Monoclinic Pb3C5 from first principles

Pb3C5 was built from Ge3C5 (Cm; itself made from C by substitution) by replacing Ge by Pb.

Method
rev-vdW-DF2: plane-wave DFT (VASP), gave the structure

Computing times, on virtual CPUs of a shared server
Method | k-points | One run
rev-vdW-DF2 (VASP) | 12×7×12 | 2.7 min on 8 CPUs
One run is the wall time to compute the 8-atom cell from scratch, at fixed geometry with those k-points, plus any analysis of its bands, orbitals and charges, which differs between methods.

An atom moved by 1.3 Å as the cell relaxed, so its bonds may not be those that it was built with. The cell's proportions changed by 50% as it relaxed. A machine-learned potential finds that this structure, once disturbed, distorts and gains at least 413 meV per atom. The density of states is a broadened average over interpolated bands, and can be 20% or more from the value at the Fermi level itself. The formation energy's elemental references include diamond-cubic C.

Structure
The crystal is monoclinic (Cm). Its primitive cell in POSCAR format:
Pb3C5
1.0
0 3.0123 0
-0.93 0 7.3079
6.8239 -1.5062 -0.3049
C Pb
5 3
Direct
0.3592 0.3389 0.7183
0.2852 0.2096 0.5703
0.1075 0.4828 0.2151
0.7032 0.7361 0.4063
0.6456 0.5721 0.2911
0.1107 0.1588 0.2214
0.8454 0.9437 0.6907
0.9434 0.5581 0.8868

Stability
In rev-vdW-DF2 it is unstable against its elements.

Properties
Formation energy (eV/atom): rev-vdW-DF2 gives 1.306
Volume per atom (Å³): rev-vdW-DF2 gives 18.67
Density of states at E_F (states/eV per atom): rev-vdW-DF2 gives 0.22

It has no band gap in rev-vdW-DF2, and the states at the Fermi level are mainly C p and Pb p. Local-orbital LDA in the program SIESTA has no result, as it relaxes the crystal to another structure.